Relaxed structures: LaRh2NiB

In LaRh2NiB, a fraction x of the Ni atoms was replaced by Pd. Every composition used one cell of 10 atoms with 2 of these sites, and the atoms and the lattice relaxed.

LaRh2NiB (P4/mmm), relaxed in vdW-DF3-opt2 (Quantum ESPRESSO):
{"group": "P4/mmm", "cell": {"a": 4.259, "c": 4.083}, "sites": [["B", "1d", 0.5, 0.5, 0.5], ["La", "1a", 0, 0, 0], ["Ni", "1c", 0.5, 0.5, 0], ["Rh", "2e", 0, 0.5, 0.5]]}

LaRh2NiB (P4/mmm), relaxed in HSE12 (our DFT code):
{"group": "P4/mmm", "cell": {"a": 4.226, "c": 4.092}, "sites": [["B", "1d", 0.5, 0.5, 0.5], ["La", "1a", 0, 0, 0], ["Ni", "1c", 0.5, 0.5, 0], ["Rh", "2e", 0, 0.5, 0.5]]}

La2Rh4NiPdB2 (I4/mmm), relaxed in PBEsol (our DFT code):
{"group": "I4/mmm", "cell": {"a": 5.985, "c": 8.33}, "sites": [["B", "4e", 0, 0, 0.2606], ["La", "4c", 0, 0.5, 0], ["Ni", "2b", 0, 0, 0.5], ["Pd", "2a", 0, 0, 0], ["Rh", "8f", 0.25, 0.25, 0.25]]}

La2Rh4NiPdB2 (I4/mmm), relaxed in vdW-DF3-opt2 (Quantum ESPRESSO):
{"group": "I4/mmm", "cell": {"a": 6.03, "c": 8.398}, "sites": [["B", "4e", 0, 0, 0.2613], ["La", "4c", 0, 0.5, 0], ["Ni", "2b", 0, 0, 0.5], ["Pd", "2a", 0, 0, 0], ["Rh", "8f", 0.25, 0.25, 0.25]]}

La2Rh4NiPdB2 (I4/mmm), relaxed in HSE06 (our DFT code):
{"group": "I4/mmm", "cell": {"a": 6.0, "c": 8.402}, "sites": [["B", "4e", 0, 0, 0.261], ["La", "4c", 0, 0.5, 0], ["Ni", "2b", 0, 0, 0.5], ["Pd", "2a", 0, 0, 0], ["Rh", "8f", 0.25, 0.25, 0.25]]}

La2Rh4NiPdB2 (I4/mmm), relaxed in HSE12 (our DFT code):
{"group": "I4/mmm", "cell": {"a": 5.991, "c": 8.401}, "sites": [["B", "4e", 0, 0, 0.2612], ["La", "4c", 0, 0.5, 0], ["Ni", "2b", 0, 0, 0.5], ["Pd", "2a", 0, 0, 0], ["Rh", "8f", 0.25, 0.25, 0.25]]}

LaRh2PdB (P4/mmm), relaxed in r2SCAN (our DFT code):
{"group": "P4/mmm", "cell": {"a": 4.274, "c": 4.314}, "sites": [["B", "1d", 0.5, 0.5, 0.5], ["La", "1a", 0, 0, 0], ["Pd", "1c", 0.5, 0.5, 0], ["Rh", "2e", 0, 0.5, 0.5]]}

LaRh2PdB (P4/mmm), relaxed in PBEsol (our DFT code):
{"group": "P4/mmm", "cell": {"a": 4.242, "c": 4.27}, "sites": [["B", "1d", 0.5, 0.5, 0.5], ["La", "1a", 0, 0, 0], ["Pd", "1c", 0.5, 0.5, 0], ["Rh", "2e", 0, 0.5, 0.5]]}

LaRh2PdB (P4/mmm), relaxed in HSE06 (our DFT code):
{"group": "P4/mmm", "cell": {"a": 4.255, "c": 4.307}, "sites": [["B", "1d", 0.5, 0.5, 0.5], ["La", "1a", 0, 0, 0], ["Pd", "1c", 0.5, 0.5, 0], ["Rh", "2e", 0, 0.5, 0.5]]}

LaRh2PdB (P4/mmm), relaxed in HSE12 (our DFT code):
{"group": "P4/mmm", "cell": {"a": 4.249, "c": 4.307}, "sites": [["B", "1d", 0.5, 0.5, 0.5], ["La", "1a", 0, 0, 0], ["Pd", "1c", 0.5, 0.5, 0], ["Rh", "2e", 0, 0.5, 0.5]]}
